Relaxed structures: Sn2SiGe3

In Sn2SiGe3, every Sn atom was replaced by Ti, Ta or Pb. Each began in the structure of Sn2SiGe3, and the atoms and the lattice relaxed within its symmetry.

Sn2SiGe3 (Cm), relaxed in SOGGA (VASP):
{"group": "Cm", "cell": {"a": 13.757, "b": 4.171, "c": 5.914, "beta": 115.18}, "sites": [["Ge", "2a", 0.1611, 0.5, 0.6489], ["Ge", "2a", 0.1753, 0, 0.4344], ["Ge", "2a", 0.4987, 0, 0.7218], ["Si", "2a", 0.3321, 0, 0.3555], ["Sn", "2a", 0.0079, 0, 0.9963], ["Sn", "2a", 0.3249, 0.5, 0.0931]]}

Sn2SiGe3 (Cm), relaxed in r2SCAN+SOC (our DFT code):
{"group": "Cm", "cell": {"a": 13.848, "b": 4.197, "c": 5.951, "beta": 115.2}, "sites": [["Ge", "2a", 0.1612, 0.5, 0.6497], ["Ge", "2a", 0.1751, 0, 0.4335], ["Ge", "2a", 0.4988, 0, 0.722], ["Si", "2a", 0.3321, 0, 0.3557], ["Sn", "2a", 0.0075, 0, 0.9954], ["Sn", "2a", 0.3252, 0.5, 0.0937]]}

Sn2SiGe3 (Cm), relaxed in HSE06 (our DFT code):
{"group": "Cm", "cell": {"a": 13.848, "b": 4.199, "c": 5.948, "beta": 115.19}, "sites": [["Ge", "2a", 0.1614, 0.5, 0.65], ["Ge", "2a", 0.175, 0, 0.4331], ["Ge", "2a", 0.4987, 0, 0.7226], ["Si", "2a", 0.3321, 0, 0.3549], ["Sn", "2a", 0.0074, 0, 0.9955], ["Sn", "2a", 0.3254, 0.5, 0.0939]]}

Sn2SiGe3 (Cm), relaxed in LDA (CP2K):
{"group": "Cm", "cell": {"a": 13.621, "b": 4.13, "c": 5.848, "beta": 115.16}, "sites": [["Ge", "2a", 0.1613, 0.5, 0.6502], ["Ge", "2a", 0.1747, 0, 0.4331], ["Ge", "2a", 0.499, 0, 0.7238], ["Si", "2a", 0.3322, 0, 0.3543], ["Sn", "2a", 0.0073, 0, 0.996], ["Sn", "2a", 0.3256, 0.5, 0.0926]]}

Pb2SiGe3 (Cm), relaxed in SOGGA (VASP):
{"group": "Cm", "cell": {"a": 14.009, "b": 4.243, "c": 6.066, "beta": 115.2}, "sites": [["Ge", "2a", 0.1583, 0.5, 0.6406], ["Ge", "2a", 0.1786, 0, 0.4428], ["Ge", "2a", 0.4988, 0, 0.712], ["Pb", "2a", 0.0108, 0, 0.9974], ["Pb", "2a", 0.3214, 0.5, 0.0925], ["Si", "2a", 0.3321, 0, 0.3647]]}

Pb2SiGe3 (Cm), relaxed in r2SCAN+SOC (our DFT code):
{"group": "Cm", "cell": {"a": 14.08, "b": 4.274, "c": 6.097, "beta": 115.18}, "sites": [["Ge", "2a", 0.1589, 0.5, 0.642], ["Ge", "2a", 0.178, 0, 0.4413], ["Ge", "2a", 0.4987, 0, 0.7125], ["Pb", "2a", 0.0102, 0, 0.9957], ["Pb", "2a", 0.3221, 0.5, 0.0942], ["Si", "2a", 0.3321, 0, 0.3642]]}

Pb2SiGe3 (Cm), relaxed in HSE06 (our DFT code):
{"group": "Cm", "cell": {"a": 14.08, "b": 4.281, "c": 6.088, "beta": 115.18}, "sites": [["Ge", "2a", 0.159, 0.5, 0.6427], ["Ge", "2a", 0.1778, 0, 0.4407], ["Ge", "2a", 0.4987, 0, 0.7139], ["Pb", "2a", 0.0101, 0, 0.9955], ["Pb", "2a", 0.3223, 0.5, 0.0943], ["Si", "2a", 0.332, 0, 0.3629]]}

Pb2SiGe3 (Cm), relaxed in LDA (CP2K):
{"group": "Cm", "cell": {"a": 13.797, "b": 4.189, "c": 5.95, "beta": 115.14}, "sites": [["Ge", "2a", 0.1593, 0.5, 0.6444], ["Ge", "2a", 0.1769, 0, 0.4391], ["Ge", "2a", 0.4989, 0, 0.7171], ["Pb", "2a", 0.0094, 0, 0.9964], ["Pb", "2a", 0.3233, 0.5, 0.0922], ["Si", "2a", 0.3321, 0, 0.3608]]}

Pb2SiGe3 (Cm), held on the lattice of Sn2SiGe3, relaxed in HSE06 (our DFT code):
{"group": "Cm", "cell": {"a": 13.848, "b": 4.199, "c": 5.948, "beta": 115.19}, "sites": [["Ge", "2a", 0.1586, 0.5, 0.6416], ["Ge", "2a", 0.1782, 0, 0.4419], ["Ge", "2a", 0.4989, 0, 0.7143], ["Pb", "2a", 0.0103, 0, 0.997], ["Pb", "2a", 0.3221, 0.5, 0.0928], ["Si", "2a", 0.332, 0, 0.3623]]}

Pb2SiGe3 (Cm), held on the lattice of Sn2SiGe3, relaxed in LDA (CP2K):
{"group": "Cm", "cell": {"a": 13.621, "b": 4.13, "c": 5.849, "beta": 115.16}, "sites": [["Ge", "2a", 0.1591, 0.5, 0.6435], ["Ge", "2a", 0.1771, 0, 0.4396], ["Ge", "2a", 0.4992, 0, 0.7179], ["Pb", "2a", 0.0094, 0, 0.9972], ["Pb", "2a", 0.323, 0.5, 0.0913], ["Si", "2a", 0.3322, 0, 0.3605]]}
